Relaxed structures: RbK4F5

Films of RbK4F5 were cut with (010), (100) or (110) faces. Each has the bulk's composition, and bare surfaces. Indices refer to the conventional cell of the ordered crystal (C2/m). On the cubic axes of the simpler crystal in which K and Rb aren't told apart, (010) is of the type {110}, (100) is of the type {211} and (110) is of the type {321}. The in-plane lattice was held at the bulk's, and all atoms relaxed.

RbK4F5 (C2/m), relaxed in PBEsol:
{"group": "C2/m", "cell": {"a": 12.594, "b": 3.794, "c": 9.307, "beta": 119.49}, "sites": [["F", "2c", 0, 0, 0.5], ["F", "4i", 0.1051, 0.5, 0.8942], ["F", "4i", 0.2029, 0, 0.3074], ["K", "4i", 0.0994, 0.5, 0.4022], ["K", "4i", 0.2002, 0, 0.7968], ["Rb", "2a", 0, 0, 0]]}

RbK4F5 (C2/m), relaxed in r2SCAN+D4:
{"group": "C2/m", "cell": {"a": 12.598, "b": 3.795, "c": 9.311, "beta": 119.5}, "sites": [["F", "2c", 0, 0, 0.5], ["F", "4i", 0.1059, 0.5, 0.894], ["F", "4i", 0.203, 0, 0.3082], ["K", "4i", 0.0989, 0.5, 0.4018], ["K", "4i", 0.2008, 0, 0.7964], ["Rb", "2a", 0, 0, 0]]}

The (010) surface of RbK4F5 (C2/m), 7.6 Å film, relaxed in HSE06:
40
Lattice="11.536 -0.0006 0 -2.5704 9.0664 0 0 0 18.6908" pbc="T T F"
Rb 4.483 4.533 6.385
F 5.768 0 6.621
K 3.214 0.866 6.568
F 0.671 1.874 6.587
K 9.624 2.739 6.598
K -0.658 6.327 6.598
F 8.295 7.192 6.587
K 5.752 8.2 6.568
F 7.125 3.588 6.65
F 1.841 5.477 6.65
F 3.821 2.663 8.248
F 5.144 6.403 8.248
F 8.923 0.932 8.291
K 6.405 1.799 8.341
K 1.279 3.64 8.345
F -1.285 4.533 8.319
K 7.687 5.426 8.345
K 2.561 7.266 8.341
F 0.042 8.133 8.291
Rb 0 0 8.381
K 3.204 0.893 10.346
Rb 4.483 4.533 10.309
K 5.762 8.173 10.346
F 5.768 0 10.371
F 0.661 1.87 10.443
K 9.614 2.733 10.35
F 7.096 3.6 10.4
F 1.87 5.466 10.4
K -0.648 6.333 10.35
F 8.304 7.196 10.443
F 8.894 0.944 12.04
F 0.072 8.122 12.04
K 6.395 1.793 12.093
F 3.812 2.659 12.104
K 1.269 3.667 12.123
F -1.285 4.533 12.07
K 7.696 5.399 12.123
F 5.154 6.407 12.104
K 2.571 7.273 12.093
Rb 0 0 12.306

The (010) surface of RbK4F5 (C2/m), 7.6 Å film, relaxed in PBEsol:
40
Lattice="11.3936 0 0 -2.5382 8.9546 0 0 0 18.6908" pbc="T T F"
Rb 4.428 4.477 6.423
K 3.173 0.855 6.594
F 0.664 1.849 6.62
K 9.507 2.705 6.625
K -0.651 6.25 6.625
F 8.191 7.106 6.62
K 5.683 8.099 6.594
F 5.697 0 6.654
F 7.035 3.546 6.684
F 1.821 5.408 6.684
F 8.813 0.922 8.303
F 3.774 2.631 8.26
F -1.269 4.477 8.33
F 5.082 6.324 8.26
F 0.043 8.033 8.303
Rb 0 0 8.399
K 6.324 1.778 8.359
K 1.264 3.594 8.364
K 7.592 5.36 8.364
K 2.531 7.176 8.359
K 3.164 0.883 10.327
K 9.497 2.699 10.332
Rb 4.428 4.477 10.292
K -0.642 6.256 10.332
K 5.691 8.072 10.327
F 5.697 0 10.361
F 0.654 1.847 10.43
F 7.009 3.555 10.388
F 1.847 5.399 10.388
F 8.201 7.108 10.43
F 8.787 0.931 12.007
F -1.269 4.477 12.037
F 0.069 8.024 12.007
K 6.315 1.773 12.066
F 3.764 2.628 12.07
K 1.255 3.622 12.097
K 7.6 5.332 12.097
F 5.092 6.326 12.07
K 2.541 7.182 12.066
Rb 0 0 12.267

The (010) surface of RbK4F5 (C2/m), 7.6 Å film, relaxed in r2SCAN:
40
Lattice="11.4224 -0.0002 0 -2.5448 8.9788 0 0 0 18.6908" pbc="T T F"
Rb 4.439 4.489 6.401
F 5.711 0 6.642
K 3.18 0.85 6.572
F 0.671 1.857 6.605
K 9.538 2.712 6.608
K -0.66 6.267 6.608
F 8.206 7.121 6.605
K 5.698 8.129 6.572
F 7.058 3.552 6.676
F 1.82 5.426 6.676
F 8.832 0.929 8.311
F 3.778 2.627 8.263
F -1.272 4.489 8.337
F 5.1 6.352 8.263
F 0.046 8.05 8.311
Rb 0 0 8.411
K 6.337 1.783 8.372
K 1.268 3.605 8.378
K 7.61 5.373 8.378
K 2.541 7.195 8.372
K 3.171 0.884 10.313
K 9.524 2.706 10.319
Rb 4.439 4.489 10.28
K -0.647 6.273 10.319
K 5.707 8.095 10.313
F 5.711 0 10.354
F 0.661 1.862 10.427
F 7.03 3.56 10.38
F 1.848 5.418 10.38
F 8.217 7.116 10.427
F 8.803 0.937 12.015
F -1.272 4.489 12.049
F 0.075 8.042 12.015
K 6.324 1.777 12.083
F 3.767 2.632 12.086
K 1.259 3.64 12.119
K 7.619 5.339 12.119
F 5.11 6.347 12.086
K 2.554 7.202 12.083
Rb 0 0 12.29

The (010) surface of RbK4F5 (C2/m), 7.6 Å film, relaxed in r2SCAN+D4:
40
Lattice="11.3954 0.0003 0 -2.5383 8.9588 0 0 0 18.6908" pbc="T T F"
Rb 4.429 4.48 6.399
F 5.698 0 6.642
K 3.172 0.847 6.571
F 0.67 1.853 6.605
K 9.516 2.706 6.607
K -0.659 6.253 6.607
F 8.187 7.106 6.605
K 5.685 8.112 6.571
F 7.042 3.545 6.676
F 1.815 5.414 6.676
F 8.811 0.928 8.312
F 3.769 2.621 8.264
F -1.269 4.479 8.338
F 5.089 6.339 8.264
F 0.047 8.031 8.312
Rb 0 0 8.414
K 6.321 1.78 8.375
K 1.265 3.598 8.381
K 7.592 5.362 8.381
K 2.536 7.179 8.375
K 3.163 0.882 10.31
K 9.503 2.7 10.316
Rb 4.429 4.48 10.277
K -0.646 6.259 10.316
K 5.694 8.077 10.31
F 5.698 0 10.353
F 0.66 1.859 10.427
F 7.013 3.552 10.378
F 1.844 5.407 10.378
F 8.197 7.1 10.427
F 8.782 0.935 12.014
F -1.269 4.479 12.049
F 0.075 8.024 12.014
K 6.308 1.774 12.084
F 3.758 2.627 12.086
K 1.256 3.633 12.12
K 7.601 5.327 12.12
F 5.099 6.332 12.086
K 2.55 7.185 12.084
Rb 0 0 12.292

The (100) surface of RbK4F5 (C2/m), 11.0 Å film, relaxed in HSE06:
20
Lattice="9.4237 0 0 0 3.841 0 0 0 22.9294" pbc="T T F"
F 5.291 1.92 6.717
K 9.333 1.92 6.658
F 1.197 0 7.453
K 6.3 0 7.812
Rb 3.203 1.92 8.363
F 7.993 1.92 8.76
K 0.038 0 9.902
F 4.72 0 9.859
F 1.576 1.92 10.904
K 6.26 1.92 10.975
K 3.157 0 11.954
F 7.841 0 12.025
K 9.378 1.92 13.027
F 4.697 1.92 13.071
F 1.424 0 14.17
Rb 6.214 0 14.566
K 3.117 1.92 15.118
F 8.22 1.92 15.476
F 4.126 0 16.212
K 0.084 0 16.271

The (100) surface of RbK4F5 (C2/m), 11.0 Å film, relaxed in PBEsol:
20
Lattice="9.3073 0 0 0 3.7938 0 0 0 22.9294" pbc="T T F"
K 9.208 1.897 6.704
F 5.223 1.897 6.766
F 1.182 0 7.5
K 6.229 0 7.855
Rb 3.16 1.897 8.396
F 7.901 1.897 8.792
K 0.044 0 9.921
F 4.656 0 9.872
F 1.563 1.897 10.915
K 6.182 1.897 10.976
K 3.118 0 11.953
F 7.737 0 12.015
K 9.257 1.897 13.008
F 4.645 1.897 13.057
F 1.399 0 14.138
Rb 6.14 0 14.533
K 3.072 1.897 15.074
F 8.118 1.897 15.43
K 0.092 0 16.226
F 4.077 0 16.164

The (100) surface of RbK4F5 (C2/m), 11.0 Å film, relaxed in r2SCAN:
20
Lattice="9.3324 0 0 0 3.8036 0 0 0 22.9294" pbc="T T F"
F 5.406 1.902 6.742
K 9.084 1.902 6.687
F 1.114 0 7.453
K 6.3 0 7.942
Rb 3.17 1.902 8.3
F 7.928 1.902 8.887
F 4.63 0 9.844
K 0.08 0 9.94
F 1.606 1.902 10.902
K 6.183 1.902 10.985
K 3.143 0 11.944
F 7.719 0 12.028
K 9.245 1.902 12.99
F 4.695 1.902 13.086
F 1.397 0 14.043
Rb 6.155 0 14.629
K 3.025 1.902 14.987
F 8.212 1.902 15.476
K 0.242 0 16.242
F 3.92 0 16.188

The (100) surface of RbK4F5 (C2/m), 11.0 Å film, relaxed in r2SCAN+D4:
20
Lattice="9.3114 0 0 0 3.7952 0 0 0 22.9294" pbc="T T F"
F 5.435 1.898 6.746
K 9.02 1.898 6.695
F 1.091 0 7.452
K 6.297 0 7.971
Rb 3.158 1.898 8.284
F 7.911 1.898 8.918
F 4.607 0 9.839
K 0.089 0 9.95
F 1.613 1.898 10.897
K 6.164 1.898 10.989
K 3.14 0 11.94
F 7.691 0 12.032
K 9.216 1.898 12.979
F 4.697 1.898 13.091
F 1.393 0 14.011
Rb 6.146 0 14.645
K 3.008 1.898 14.958
F 8.214 1.898 15.478
K 0.284 0 16.234
F 3.869 0 16.184

The (110) surface of RbK4F5 (C2/m), 10.8 Å film, relaxed in HSE06:
30
Lattice="6.6582 -0.0001 0 -2.2162 8.3112 0 0 0 23.0425" pbc="T T F"
F 1.265 0.839 6.595
K 3.275 5.023 6.624
F 4.37 3.074 7.422
K -0.077 7.04 7.386
Rb 5.561 0.754 7.711
F 1.179 4.872 7.93
K 2.158 2.315 8.512
F 4.357 6.433 8.481
F 1.062 8.213 9.33
K -1.047 4.142 9.377
F 0.081 1.791 10.074
K 2.244 5.923 10.107
F 3.303 3.615 10.807
K -1.137 7.712 10.818
Rb 4.442 1.184 11.521
F 0.005 5.34 11.521
K 1.147 2.968 12.224
F 3.366 7.066 12.236
K 4.424 4.757 12.935
F 2.145 0.578 12.969
F 5.606 2.467 13.713
K 1.057 6.538 13.666
K 0.068 0.054 14.53
F 2.311 4.247 14.562
F -1.169 5.808 15.112
Rb 3.323 1.615 15.331
F 2.298 7.606 15.621
K 0.087 3.64 15.657
F 0.961 1.53 16.447
K 3.394 5.657 16.419

The (110) surface of RbK4F5 (C2/m), 10.8 Å film, relaxed in PBEsol:
30
Lattice="6.5764 0 0 -2.1889 8.2083 0 0 0 23.0425" pbc="T T F"
F 1.248 0.835 6.655
K 3.234 4.974 6.676
K -0.074 6.951 7.431
F 4.321 3.045 7.465
Rb 5.492 0.744 7.77
F 1.169 4.805 7.98
F 4.303 6.358 8.524
K 2.135 2.291 8.551
K -1.033 4.093 9.404
F 1.05 8.113 9.355
F 0.078 1.767 10.092
K 2.217 5.852 10.127
F 3.264 3.567 10.809
K -1.123 7.616 10.824
Rb 4.388 1.17 11.521
F 0.005 5.274 11.521
K 1.133 2.932 12.219
F 3.323 6.981 12.234
K 4.37 4.696 12.916
F 2.121 0.572 12.95
K 1.043 6.455 13.639
F 5.537 2.435 13.687
K 0.064 0.048 14.491
F 2.284 4.19 14.518
F -1.159 5.743 15.062
Rb 3.283 1.596 15.273
K 0.085 3.597 15.611
F 2.265 7.503 15.578
F 0.951 1.505 16.387
K 3.352 5.574 16.367

The (110) surface of RbK4F5 (C2/m), 10.8 Å film, relaxed in r2SCAN:
30
Lattice="6.5935 0.0005 0 -2.1939 8.2298 0 0 0 23.0425" pbc="T T F"
F 1.272 0.841 6.63
K 3.235 5.001 6.65
F 4.341 3.068 7.446
K -0.074 6.956 7.413
Rb 5.505 0.746 7.756
F 1.169 4.807 7.984
F 4.31 6.38 8.528
K 2.148 2.305 8.551
F 1.051 8.132 9.344
K -1.032 4.104 9.404
F 0.086 1.773 10.093
K 2.222 5.871 10.13
F 3.272 3.579 10.793
K -1.131 7.632 10.811
Rb 4.399 1.173 11.521
F 0.006 5.288 11.521
K 1.142 2.944 12.231
F 3.332 6.997 12.25
F 2.119 0.573 12.95
K 4.383 4.705 12.913
K 1.043 6.472 13.639
F 5.553 2.444 13.699
K 0.057 0.041 14.492
F 2.295 4.196 14.515
F -1.158 5.769 15.058
Rb 3.294 1.601 15.286
K 0.085 3.62 15.63
F 2.263 7.509 15.597
F 0.933 1.505 16.412
K 3.369 5.576 16.393

The (110) surface of RbK4F5 (C2/m), 10.8 Å film, relaxed in r2SCAN+D4:
30
Lattice="6.5787 0.001 0 -2.1885 8.2105 0 0 0 23.0425" pbc="T T F"
F 1.272 0.841 6.632
K 3.228 4.992 6.651
F 4.335 3.063 7.448
K -0.072 6.938 7.415
Rb 5.492 0.743 7.758
F 1.168 4.793 7.99
F 4.301 6.367 8.535
K 2.145 2.301 8.556
F 1.049 8.113 9.346
K -1.028 4.094 9.408
F 0.087 1.768 10.095
K 2.217 5.858 10.132
F 3.265 3.57 10.792
K -1.128 7.613 10.812
Rb 4.39 1.171 11.521
F 0.006 5.276 11.521
K 1.14 2.938 12.231
F 3.325 6.982 12.251
F 2.114 0.573 12.948
K 4.373 4.694 12.91
K 1.04 6.457 13.635
F 5.541 2.439 13.696
K 0.056 0.04 14.487
F 2.289 4.186 14.508
F -1.156 5.758 15.053
Rb 3.287 1.599 15.285
K 0.084 3.613 15.627
F 2.256 7.489 15.594
F 0.928 1.499 16.411
K 3.363 5.56 16.391
